Orthorhombic Sr3Pd6Sn3AsP2 from first principles

This crystal was derived from SrPd2GeP (I4mm) by replacing Ge by Sn, then replacing 33.3% of the P by As in an ordered pattern.

Method
Structure relaxed by r2SCAN in the program VASP. Relaxed separately: PBEsol (VASP) and the machine-learned potential PET-MAD-S 1.6.

Computing times, on virtual CPUs of a shared Intel Xeon server
Method | k-points | One run
r2SCAN (VASP) | 6×6×6 | not given
r2SCAN (GPAW) | 6×6×6 | 30 min on 8 CPUs
PBEsol (VASP) | 6×6×6 | not given
PET-MAD-S 1.6 | n/a | under 1 s on 1 CPU
PBEsol+DMFT (w2dynamics) | 6×6×6 | not given
One run is the wall time to compute the 15-atom cell from scratch, at fixed geometry with those k-points, plus any analysis of its bands, orbitals and charges, which differs between methods. DMFT's k-points and times are for primitive cells, which can have fewer atoms, and one run covers its bands and all the iterations of its loop.

The formation energy's elemental references include orthorhombic P. The density of states is a broadened average over interpolated bands, and can be 20% or more from the value at the Fermi level itself.

Structure
{"space_group": "Fmm2 (No. 42)", "abc_angstrom": [6.371, 19.134, 10.379], "angles": [90, 90, 90], "sites": [["As", "4a", 0, 0, 0.6365], ["P", "8c", 0, 0.1698, 0.1336], ["Sn", "8c", 0, 0.3328, 0.3784], ["Sn", "4a", 0, 0, 0.3705], ["Sr", "4a", 0, 0, 0.005], ["Sr", "8c", 0, 0.3337, 0.004], ["Pd", "16e", 0.2371, 0.0905, 0.2391], ["Pd", "8b", 0.25, 0.25, 0.2361]]}

Stability
At 0 K, PET-MAD-S 1.6 finds a vibration that is very soft or unstable. Its r2SCAN energy of mixing from SrPd2SnP and SrPd2SnAs in the I4mm structure is −5 meV/atom.

Properties
Formation energy (eV/atom): r2SCAN gives −0.802, PBEsol gives −0.785, PET-MAD-S 1.6 gives −0.800
Volume per atom (Å³): r2SCAN gives 21.09, PBEsol gives 20.52, PET-MAD-S 1.6 gives 21.16
Bulk modulus (GPa): PET-MAD-S 1.6 gives 76
Density of states within 0.4 eV of E_F (states/eV per atom): r2SCAN gives 0.42, PBEsol gives 0.45

It has no band gap in r2SCAN. Dynamical mean-field theory (PBEsol+DMFT in w2dynamics; U = 5.1 eV and J = 0.7 eV on Pd d; a static U of 2 eV on As p and 2 eV on P p) describes the paramagnet at 600 K. Such results depend on U and J, and some true Mott insulators stay metals. The paramagnet is a Fermi liquid. It has a mass enhancement of 1.0 and no large unscreened d moment.